Relaxed structures: YCo2Ge2

Films of YCo2Ge2 with (100) faces were cut to different thicknesses. Each has the bulk's composition, and bare surfaces. Indices refer to the conventional cell of the ordered crystal (P4/nmm). The in-plane lattice was held at the bulk's, and all atoms relaxed.

YCo2Ge2 (P4/nmm), relaxed in PBEsol (our DFT code):
{"group": "P4/nmm", "origin": 2, "cell": {"a": 3.978, "c": 9.602}, "sites": [["Co", "2a", 0.25, 0.75, 0], ["Co", "2c", 0.25, 0.25, 0.3707], ["Ge", "2b", 0.25, 0.75, 0.5], ["Ge", "2c", 0.25, 0.25, 0.1303], ["Y", "2c", 0.25, 0.25, 0.748]]}

YCo2Ge2 (P4/nmm), relaxed in SG4 (VASP):
{"group": "P4/nmm", "origin": 2, "cell": {"a": 3.977, "c": 9.611}, "sites": [["Co", "2a", 0.25, 0.75, 0], ["Co", "2c", 0.25, 0.25, 0.3705], ["Ge", "2b", 0.25, 0.75, 0.5], ["Ge", "2c", 0.25, 0.25, 0.1303], ["Y", "2c", 0.25, 0.25, 0.7481]]}

YCo2Ge2 (P4/nmm), relaxed in r2SCAN+rVV10 (our DFT code):
{"group": "P4/nmm", "origin": 2, "cell": {"a": 3.992, "c": 9.611}, "sites": [["Co", "2a", 0.25, 0.75, 0], ["Co", "2c", 0.25, 0.25, 0.3714], ["Ge", "2b", 0.25, 0.75, 0.5], ["Ge", "2c", 0.25, 0.25, 0.1303], ["Y", "2c", 0.25, 0.25, 0.748]]}

The (100) surface of YCo2Ge2 (P4/nmm), 4.0 Å film, relaxed in r2SCAN (our DFT code):
10
Lattice="4.0042 0 0 0 9.6397 0 0 0 14.995" pbc="T T F"
Ge 0 1.284 6.325
Ge 2.002 4.898 6.357
Co 0 3.652 6.464
Y 0 7.129 6.793
Co 2.002 0.18 6.874
Co 0 9.46 8.121
Y 2.002 2.511 8.202
Co 2.002 5.988 8.531
Ge 0 4.742 8.638
Ge 2.002 8.356 8.67

The (100) surface of YCo2Ge2 (P4/nmm), 4.0 Å film, relaxed in PBEsol (our DFT code):
10
Lattice="3.978 0 0 0 9.6025 0 0 0 14.995" pbc="T T F"
Ge 0 1.276 6.299
Ge 1.989 4.879 6.36
Co 0 3.629 6.481
Y 0 7.125 6.813
Co 1.989 0.158 6.866
Co 0 9.444 8.129
Y 1.989 2.478 8.182
Co 1.989 5.973 8.514
Ge 0 4.724 8.635
Ge 1.989 8.327 8.696

The (100) surface of YCo2Ge2 (P4/nmm), 4.0 Å film, relaxed in SG4 (VASP):
10
Lattice="3.9775 0 0 0 9.611 0 0 0 14.995" pbc="T T F"
Ge 0 1.263 6.298
Ge 1.989 4.892 6.382
Co 0 3.625 6.459
Co 1.989 0.145 6.848
Y 0 7.137 6.818
Co 0 9.466 8.147
Y 1.989 2.474 8.177
Co 1.989 5.986 8.536
Ge 0 4.719 8.613
Ge 1.989 8.348 8.697

The (100) surface of YCo2Ge2 (P4/nmm), 4.0 Å film, relaxed in r2SCAN+rVV10 (our DFT code):
10
Lattice="3.9918 0 0 0 9.6109 0 0 0 14.995" pbc="T T F"
Ge 0 1.28 6.318
Ge 1.996 4.886 6.358
Co 0 3.641 6.464
Y 0 7.116 6.788
Co 1.996 0.173 6.872
Co 0 9.438 8.123
Y 1.996 2.495 8.207
Co 1.996 5.97 8.531
Ge 0 4.725 8.637
Ge 1.996 8.331 8.677

The (100) surface of YCo2Ge2 (P4/nmm), 6.0 Å film, relaxed in r2SCAN (our DFT code):
15
Lattice="4.0042 0 0 0 9.6397 0 0 0 16.99" pbc="T T F"
Ge 2.002 4.834 6.31
Co 0 3.619 6.439
Ge 0 1.243 6.505
Y 0 7.13 6.663
Co 2.002 0.186 6.905
Y 2.002 2.529 8.495
Ge 0 4.74 8.495
Co 2.002 5.978 8.495
Ge 2.002 8.244 8.495
Co 0 9.557 8.495
Co 2.002 0.186 10.085
Y 0 7.13 10.327
Ge 0 1.243 10.485
Co 0 3.619 10.551
Ge 2.002 4.834 10.68

The (100) surface of YCo2Ge2 (P4/nmm), 6.0 Å film, relaxed in PBEsol (our DFT code):
15
Lattice="3.978 0 0 0 9.6025 0 0 0 16.99" pbc="T T F"
Ge 1.989 4.817 6.319
Ge 0 1.248 6.515
Co 0 3.603 6.452
Y 0 7.128 6.674
Co 1.989 0.173 6.916
Y 1.989 2.516 8.495
Ge 0 4.724 8.495
Co 1.989 5.944 8.495
Ge 1.989 8.194 8.495
Co 0 9.506 8.495
Co 1.989 0.173 10.074
Y 0 7.128 10.316
Ge 0 1.248 10.475
Co 0 3.603 10.538
Ge 1.989 4.817 10.671

The (100) surface of YCo2Ge2 (P4/nmm), 6.0 Å film, relaxed in SG4 (VASP):
15
Lattice="3.9775 0 0 0 9.611 0 0 0 16.99" pbc="T T F"
Ge 1.989 4.823 6.328
Co 0 3.605 6.445
Ge 0 1.251 6.517
Y 0 7.133 6.672
Co 1.989 0.166 6.898
Y 1.989 2.516 8.495
Ge 0 4.727 8.495
Co 1.989 5.953 8.495
Ge 1.989 8.207 8.495
Co 0 9.52 8.495
Co 1.989 0.166 10.092
Y 0 7.133 10.318
Ge 0 1.251 10.473
Co 0 3.605 10.545
Ge 1.989 4.823 10.662

The (100) surface of YCo2Ge2 (P4/nmm), 6.0 Å film, relaxed in r2SCAN+rVV10 (our DFT code):
15
Lattice="3.9918 0 0 0 9.6109 0 0 0 16.99" pbc="T T F"
Ge 1.996 4.823 6.312
Co 0 3.606 6.443
Ge 0 1.237 6.504
Y 0 7.123 6.654
Co 1.996 0.178 6.907
Y 1.996 2.522 8.495
Ge 0 4.728 8.495
Co 1.996 5.955 8.495
Ge 1.996 8.212 8.495
Co 0 9.528 8.495
Co 1.996 0.178 10.083
Y 0 7.123 10.336
Ge 0 1.237 10.486
Co 0 3.606 10.547
Ge 1.996 4.823 10.678

The (100) surface of YCo2Ge2 (P4/nmm), 8.0 Å film, relaxed in r2SCAN (our DFT code):
20
Lattice="4.0042 0 0 0 9.6397 0 0 0 18.985" pbc="T T F"
Ge 2.002 4.832 6.269
Co 0 3.591 6.361
Ge 0 1.19 6.488
Y 0 7.217 6.74
Co 2.002 0.121 6.908
Y 2.002 2.508 8.36
Ge 0 4.744 8.447
Co 2.002 5.984 8.403
Co 0 9.578 8.521
Ge 2.002 8.291 8.643
Ge 0 1.349 10.342
Co 2.002 0.062 10.464
Ge 2.002 4.895 10.538
Co 0 3.656 10.582
Y 0 7.132 10.625
Co 0 9.519 12.077
Y 2.002 2.422 12.245
Ge 2.002 8.45 12.497
Co 2.002 6.049 12.624
Ge 0 4.808 12.716

The (100) surface of YCo2Ge2 (P4/nmm), 8.0 Å film, relaxed in PBEsol (our DFT code):
20
Lattice="3.978 0 0 0 9.6025 0 0 0 18.985" pbc="T T F"
Ge 1.989 4.815 6.28
Co 0 3.57 6.381
Ge 0 1.189 6.501
Y 0 7.209 6.766
Co 1.989 0.104 6.939
Y 1.989 2.496 8.36
Co 1.989 5.957 8.405
Ge 0 4.726 8.453
Co 0 9.529 8.521
Ge 1.989 8.241 8.672
Ge 0 1.362 10.313
Co 1.989 0.073 10.464
Ge 1.989 4.877 10.532
Co 0 3.645 10.58
Y 0 7.106 10.625
Co 0 9.499 12.046
Y 1.989 2.393 12.219
Ge 1.989 8.413 12.484
Co 1.989 6.033 12.604
Ge 0 4.788 12.705

The (100) surface of YCo2Ge2 (P4/nmm), 8.0 Å film, relaxed in SG4 (VASP):
20
Lattice="3.9775 0 0 0 9.611 0 0 0 18.985" pbc="T T F"
Ge 1.989 4.818 6.288
Co 0 3.568 6.371
Ge 0 1.189 6.506
Y 0 7.212 6.762
Co 1.989 0.097 6.926
Y 1.989 2.498 8.367
Ge 0 4.728 8.447
Co 1.989 5.962 8.41
Co 0 9.537 8.525
Ge 1.989 8.248 8.669
Ge 0 1.363 10.316
Co 1.989 0.074 10.46
Ge 1.989 4.883 10.538
Co 0 3.649 10.575
Y 0 7.113 10.618
Co 0 9.514 12.059
Y 1.989 2.399 12.223
Ge 1.989 8.422 12.479
Co 1.989 6.043 12.614
Ge 0 4.793 12.697

The (100) surface of YCo2Ge2 (P4/nmm), 8.0 Å film, relaxed in r2SCAN+rVV10 (our DFT code):
20
Lattice="3.9918 0 0 0 9.6109 0 0 0 18.985" pbc="T T F"
Ge 1.996 4.82 6.272
Co 0 3.575 6.363
Ge 0 1.18 6.49
Y 0 7.208 6.735
Co 1.996 0.109 6.912
Y 1.996 2.499 8.363
Ge 0 4.73 8.444
Co 1.996 5.963 8.409
Co 0 9.547 8.525
Ge 1.996 8.26 8.65
Ge 0 1.351 10.335
Co 1.996 0.064 10.46
Ge 1.996 4.881 10.541
Co 0 3.648 10.576
Y 0 7.111 10.622
Co 0 9.502 12.073
Y 1.996 2.403 12.25
Ge 1.996 8.431 12.495
Co 1.996 6.036 12.622
Ge 0 4.791 12.712
